Trigonal TaHfMoS6 from first principles

TaHfMoS6 was modelled from WTiMoS6 (P3m1; itself made from MoS2 by substitution) by replacing W by Ta, then replacing Ti by Hf.

Method
Our DFT code relaxed the cell in rVV10, with our DFT code's soft PAW datasets, plane waves to 420 eV, Gaussian smearing of 0.1 eV. That geometry also served for the hybrid HSE06+D3(BJ) (VASP). A copy was also relaxed with r2SCAN+D3(BJ) (our DFT code).

Computing times, on virtual CPUs of a shared AMD EPYC server
Method | k-points | One run
rVV10 (our DFT code) | 11×11×2 | 32 s on 1 CPU
r2SCAN+D3(BJ) (our DFT code) | 11×11×2 | 36 s on 1 CPU
mBEEF (VASP) | 11×11×2 | not given
HSE06+D3(BJ) (VASP) | 10×10×2 | not given
PBEsol+DMFT (w2dynamics) | 12×12×2 | not given
One run is the wall time to compute the 9-atom cell from scratch, at fixed geometry with those k-points, plus any analysis of its bands, orbitals and charges, which differs between methods. HSE06+D3(BJ) (VASP) takes its exact exchange from every second k-point along each axis. DMFT's k-points and times are for primitive cells, which can have fewer atoms, and one run covers its bands and all the iterations of its loop.

The formation energy's elemental references include the S8 molecule. HSE06+D3(BJ) tends to make a metal's bands too wide and its moments too large, so a GGA is often nearer to measurement. The density of states is a broadened average over interpolated bands, and can be 20% or more from the value at the Fermi level itself. The geometry comes from the rVV10 functional, which tends to make lattice constants too large, by up to about 3%.

Properties
Formation energy (eV/atom): rVV10 gives −1.152, r2SCAN+D3(BJ) gives −1.276
Volume per atom (Å³): rVV10 gives 20.19, r2SCAN+D3(BJ) gives 19.63
Bulk modulus (GPa): rVV10 gives 52, r2SCAN+D3(BJ) gives 52
Density of states at E_F (states/eV per atom): rVV10 gives 0.38, HSE06+D3(BJ) gives 0.22, r2SCAN+D3(BJ) gives 0.33

It has no band gap in rVV10, and the states at the Fermi level are mainly Ta d and S p. It has none in HSE06+D3(BJ) either. MN12-L in the program VASP has no result, as it failed a test of convergence. Dynamical mean-field theory (PBEsol+DMFT in w2dynamics; U = 3.2 eV and J = 0.53 eV on Mo d; a static U of 3 eV on S p) describes the paramagnet at 600 K. Such results depend on U and J, and some true Mott insulators stay metals. The paramagnet is a Fermi liquid. It has a mass enhancement of 1.0 and no large unscreened d moment.

Stability
At 0 K, rVV10 finds no imaginary vibration at the zone centre.

Structure
The crystal is trigonal (P3m1). Its primitive cell in POSCAR format:
TaHfMoS6
1.0
3.3824 0 0
-1.6912 2.9292 0
0 0 18.3393
S Hf Mo Ta
6 1 1 1
Direct
0 0 0.5782
0 0 0.7493
0.6667 0.3333 0.9136
0.6667 0.3333 0.0906
0.3333 0.6667 0.2517
0.3333 0.6667 0.4178
0 0 0.002
0.6667 0.3333 0.3348
0.3333 0.6667 0.664